Relaxed structures: BaMg3Ga2

One point defect at a time was put into BaMg3Ga2: Mg vacancy (next to 4 Ga and 5 Mg); Mg vacancy (next to 3 Ga and 6 Mg); Ba vacancy. The perfect cell has 36 atoms. Its lattice was held, and the atoms relaxed.

BaMg3Ga2 (P-1), relaxed in r2SCAN:
{"group": "P-1", "cell": {"a": 4.608, "b": 8.61, "c": 8.774, "alpha": 66.86, "beta": 74.78, "gamma": 90.0}, "sites": [["Ba", "2i", 0.1529, 0.0733, 0.6931], ["Ga", "2i", 0.1837, 0.6704, 0.6328], ["Ga", "2i", 0.4807, 0.8436, 0.0385], ["Mg", "2i", 0.0371, 0.3576, 0.926], ["Mg", "2i", 0.3195, 0.5576, 0.3605], ["Mg", "2i", 0.4075, 0.3204, 0.1844]]}

BaMg3Ga2 (P-1), relaxed in PBEsol:
{"group": "P-1", "cell": {"a": 4.582, "b": 8.515, "c": 8.735, "alpha": 66.46, "beta": 74.8, "gamma": 90.0}, "sites": [["Ba", "2i", 0.1522, 0.0739, 0.6943], ["Ga", "2i", 0.186, 0.6771, 0.6277], ["Ga", "2i", 0.4802, 0.8429, 0.0398], ["Mg", "2i", 0.0378, 0.3587, 0.9245], ["Mg", "2i", 0.3185, 0.5558, 0.3626], ["Mg", "2i", 0.4056, 0.3142, 0.1886]]}

BaMg3Ga2 (P-1), relaxed in r2SCAN+D3(BJ)-ATM:
{"group": "P-1", "cell": {"a": 4.586, "b": 8.563, "c": 8.712, "alpha": 113.11, "beta": 105.26, "gamma": 90.0}, "sites": [["Ba", "2i", 0.1532, 0.0729, 0.3077], ["Ga", "2i", 0.1836, 0.6707, 0.3669], ["Ga", "2i", 0.4807, 0.8437, 0.9613], ["Mg", "2i", 0.0369, 0.3573, 0.0736], ["Mg", "2i", 0.3194, 0.5576, 0.6392], ["Mg", "2i", 0.4078, 0.3207, 0.816]]}

A neutral Mg vacancy (next to 4 Ga and 5 Mg) in BaMg3Ga2 (P-1), 36-atom cell, relaxed in r2SCAN:
35
Lattice="4.9448 -2.3038 7.8722 3.5215 -4.6077 -7.8566 8.4663 6.9115 0.0156" pbc="T T T"
Mg 9.323 0.078 -5.367
Ga 7.784 -2.193 -5.302
Mg 11.388 2.299 -5.046
Mg 5.115 -2.406 -4.337
Mg 7.005 0.004 -3.474
Mg 9.044 -2.324 -2.79
Mg 9.151 2.303 -2.795
Ga 4.303 -0.006 -2.652
Mg 2.684 -2.262 -2.568
Ga 12.609 2.305 -2.557
Mg 11.139 -0.044 -2.534
Ga 8.816 -4.604 -1.161
Ga 8.692 -0.003 -1.174
Ga 8.703 4.615 -1.214
Ba 6.117 -2.327 -0.561
Ba 14.589 0.031 -0.584
Ba 6.119 2.306 -0.562
Ba 10.795 -2.281 0.614
Ba 2.385 -0.022 0.555
Ba 10.783 2.296 0.611
Ga 8.246 -4.615 1.251
Ga 8.136 -0.003 1.27
Ga 8.274 4.614 1.251
Mg 14.262 2.226 2.528
Ga 4.262 -2.416 2.553
Ga 12.623 -0.001 2.632
Mg 5.586 0 2.729
Mg 7.763 -2.3 2.829
Mg 7.772 2.307 2.84
Mg 9.945 0 3.483
Mg 10.042 4.702 3.524
Mg 11.937 2.299 4.395
Mg 5.536 -2.284 5.058
Mg 7.655 0.003 5.338
Ga 9.242 2.31 5.258

A neutral Mg vacancy (next to 4 Ga and 5 Mg) in BaMg3Ga2 (P-1), 36-atom cell, relaxed in PBEsol:
35
Lattice="4.9065 -2.2908 7.7498 3.5225 -4.5815 -7.7523 8.429 6.8723 -0.0025" pbc="T T T"
Mg 9.285 0.079 -5.351
Ga 7.742 -2.175 -5.323
Mg 11.364 2.286 -4.977
Mg 5.142 -2.416 -4.268
Mg 6.96 0.01 -3.456
Mg 8.975 -2.303 -2.791
Mg 9.095 2.288 -2.782
Ga 4.298 -0.004 -2.563
Mg 2.694 -2.262 -2.503
Mg 11.115 -0.033 -2.485
Ga 12.639 2.294 -2.495
Ga 8.698 -4.576 -1.208
Ga 8.646 0.001 -1.183
Ga 8.656 4.586 -1.219
Ba 6.095 -2.297 -0.551
Ba 14.535 0.016 -0.594
Ba 6.105 2.292 -0.568
Ba 2.358 -0.016 0.533
Ba 10.724 -2.271 0.577
Ba 10.724 2.281 0.578
Ga 8.233 -4.594 1.226
Ga 8.099 -0.002 1.246
Ga 8.259 4.586 1.233
Ga 4.225 -2.407 2.44
Mg 14.187 2.207 2.421
Ga 12.54 -0.003 2.513
Mg 5.547 0.002 2.653
Mg 7.738 -2.297 2.785
Mg 7.751 2.302 2.798
Mg 9.895 -0.001 3.426
Mg 10.038 4.703 3.476
Mg 11.858 2.278 4.293
Mg 5.474 -2.275 4.958
Ga 9.207 2.297 5.228
Mg 7.606 0.007 5.294

A neutral Mg vacancy (next to 3 Ga and 6 Mg) in BaMg3Ga2 (P-1), 36-atom cell, relaxed in r2SCAN:
35
Lattice="4.9448 -2.3038 7.8722 3.5215 -4.6077 -7.8566 8.4663 6.9115 0.0156" pbc="T T T"
Mg 9.286 0.045 -5.314
Ga 7.793 -2.272 -5.199
Mg 11.384 2.307 -5.03
Mg 5.049 -2.304 -4.387
Mg 7.234 -4.607 -3.63
Mg 6.955 0.032 -3.443
Mg 9.058 2.31 -2.802
Mg 9.113 -2.241 -2.723
Ga 4.207 -0.004 -2.651
Ga 12.864 2.311 -2.64
Mg 2.708 -2.356 -2.524
Mg 11.176 0.055 -2.525
Ga 8.703 -4.609 -1.202
Ga 8.708 0.041 -1.2
Ga 8.7 4.573 -1.18
Ba 6.123 -2.294 -0.582
Ba 14.595 0.001 -0.58
Ba 6.085 2.295 -0.528
Ba 10.791 -2.305 0.623
Ba 2.378 -0.016 0.61
Ba 10.8 2.315 0.61
Ga 8.226 -4.593 1.247
Ga 8.261 -0.002 1.222
Ga 8.223 4.587 1.278
Mg 14.234 2.256 2.544
Ga 12.593 0.001 2.618
Ga 4.281 -2.339 2.661
Mg 7.653 -2.226 2.8
Mg 7.658 2.224 2.814
Mg 9.908 -0.002 3.518
Mg 10.008 4.61 3.494
Mg 11.906 2.271 4.433
Mg 5.602 -2.371 5.141
Ga 9.157 2.305 5.232
Mg 7.603 0.001 5.381

A neutral Mg vacancy (next to 3 Ga and 6 Mg) in BaMg3Ga2 (P-1), 36-atom cell, relaxed in PBEsol:
35
Lattice="4.9065 -2.2908 7.7498 3.5225 -4.5815 -7.7523 8.429 6.8723 -0.0025" pbc="T T T"
Mg 9.242 0.051 -5.305
Ga 7.778 -2.283 -5.206
Mg 11.361 2.293 -4.971
Mg 5.059 -2.292 -4.325
Mg 7.194 -4.583 -3.605
Mg 6.919 0.028 -3.427
Mg 9.016 2.297 -2.797
Mg 9.065 -2.235 -2.704
Ga 4.212 -0.004 -2.578
Ga 12.848 2.296 -2.578
Mg 2.716 -2.347 -2.452
Mg 11.148 0.058 -2.458
Ga 8.644 -4.585 -1.201
Ga 8.657 0.047 -1.209
Ga 8.653 4.544 -1.186
Ba 6.106 -2.274 -0.591
Ba 14.541 -0.003 -0.6
Ba 6.068 2.284 -0.548
Ba 10.727 -2.293 0.595
Ba 2.354 -0.017 0.589
Ba 10.736 2.302 0.579
Ga 8.2 -4.562 1.229
Ga 8.203 -0.003 1.201
Ga 8.197 4.557 1.253
Mg 14.151 2.236 2.427
Ga 4.266 -2.303 2.546
Ga 12.506 0.003 2.499
Mg 7.609 -2.217 2.753
Mg 7.618 2.216 2.768
Mg 9.977 4.583 3.434
Mg 9.865 0.001 3.455
Mg 11.834 2.264 4.33
Mg 5.553 -2.352 5.05
Ga 9.127 2.293 5.192
Mg 7.562 0.002 5.323

A neutral Ba vacancy in BaMg3Ga2 (P-1), 36-atom cell, relaxed in r2SCAN:
35
Lattice="4.9448 -2.3038 7.8722 3.5215 -4.6077 -7.8566 8.4663 6.9115 0.0156" pbc="T T T"
Mg 9.325 0.063 -5.318
Ga 7.762 -2.253 -5.166
Mg 11.491 2.291 -5.123
Mg 5.03 -2.34 -4.448
Mg 6.976 -4.611 -3.469
Mg 6.986 0.015 -3.467
Ga 4.279 -0.014 -2.787
Mg 9.128 2.294 -2.825
Mg 9.15 -2.284 -2.741
Ga 12.751 2.312 -2.593
Mg 2.703 -2.312 -2.532
Mg 11.184 0.016 -2.507
Ga 8.689 -4.568 -1.199
Ga 8.706 0.023 -1.207
Ga 8.679 4.543 -1.215
Ba 6.068 -2.252 -0.58
Ba 14.598 -0.012 -0.562
Ba 6.06 2.272 -0.551
Ba 10.783 -2.326 0.63
Ba 10.815 2.345 0.59
Ga 8.186 -4.585 1.215
Ga 8.176 0.012 1.239
Ga 8.227 4.58 1.221
Mg 5.734 0.025 2.535
Ga 12.599 -0.008 2.644
Mg 14.242 2.214 2.557
Ga 4.295 -2.35 2.756
Mg 7.7 -2.302 2.782
Mg 7.818 2.321 2.834
Mg 9.997 4.628 3.444
Mg 9.913 0.01 3.473
Mg 11.903 2.291 4.425
Mg 5.665 -2.317 5.237
Ga 9.195 2.294 5.298
Mg 7.637 -0.014 5.388

A neutral Ba vacancy in BaMg3Ga2 (P-1), 36-atom cell, relaxed in PBEsol:
35
Lattice="4.9065 -2.2908 7.7498 3.5225 -4.5815 -7.7523 8.429 6.8723 -0.0025" pbc="T T T"
Mg 9.286 0.063 -5.313
Ga 7.717 -2.244 -5.171
Mg 11.467 2.282 -5.069
Mg 5.02 -2.307 -4.369
Mg 6.927 -4.581 -3.457
Mg 6.96 0.018 -3.447
Mg 9.101 2.284 -2.822
Mg 9.11 -2.277 -2.737
Ga 4.293 -0.009 -2.685
Ga 12.704 2.305 -2.522
Mg 2.706 -2.277 -2.432
Mg 11.153 0.012 -2.44
Ga 8.628 -4.545 -1.217
Ga 8.666 0.024 -1.216
Ga 8.624 4.516 -1.232
Ba 6.07 -2.245 -0.589
Ba 14.544 -0.009 -0.59
Ba 6.066 2.262 -0.561
Ba 10.724 -2.31 0.602
Ba 10.753 2.325 0.563
Ga 8.166 -4.549 1.189
Ga 8.152 0.006 1.208
Ga 8.204 4.551 1.191
Mg 14.164 2.206 2.444
Mg 5.695 0.02 2.45
Ga 12.521 -0.006 2.523
Ga 4.237 -2.335 2.622
Mg 7.687 -2.287 2.745
Mg 7.792 2.304 2.785
Mg 9.87 0.005 3.421
Mg 9.947 4.589 3.396
Mg 11.821 2.271 4.315
Mg 5.588 -2.301 5.116
Ga 9.153 2.271 5.264
Mg 7.608 -0.035 5.375

A neutral Ba vacancy in BaMg3Ga2 (P-1), 36-atom cell, relaxed in r2SCAN+D3(BJ)-ATM:
35
Lattice="4.9078 -2.2928 7.8313 3.4968 -4.5857 -7.8168 8.4046 6.8785 0.0145" pbc="T T T"
Mg 9.26 0.063 -5.29
Ga 7.703 -2.242 -5.153
Mg 11.408 2.279 -5.097
Mg 4.993 -2.328 -4.424
Mg 6.924 -4.588 -3.455
Mg 6.931 0.016 -3.451
Ga 4.24 -0.014 -2.763
Mg 9.067 2.282 -2.812
Mg 9.081 -2.272 -2.733
Ga 12.657 2.301 -2.574
Mg 2.684 -2.303 -2.515
Mg 11.102 0.014 -2.497
Ga 8.625 -4.544 -1.195
Ga 8.641 0.024 -1.203
Ga 8.617 4.519 -1.208
Ba 6.015 -2.239 -0.574
Ba 14.487 -0.012 -0.559
Ba 6.006 2.259 -0.547
Ba 10.712 -2.314 0.621
Ba 10.746 2.333 0.585
Ga 8.13 -4.565 1.208
Ga 8.119 0.01 1.232
Ga 8.172 4.56 1.214
Mg 5.689 0.027 2.517
Mg 14.142 2.201 2.546
Ga 12.51 -0.01 2.626
Ga 4.268 -2.338 2.738
Mg 7.639 -2.29 2.767
Mg 7.76 2.31 2.815
Mg 9.927 4.604 3.425
Mg 9.842 0.009 3.454
Mg 11.816 2.28 4.401
Mg 5.63 -2.305 5.215
Ga 9.127 2.283 5.27
Mg 7.578 -0.01 5.356
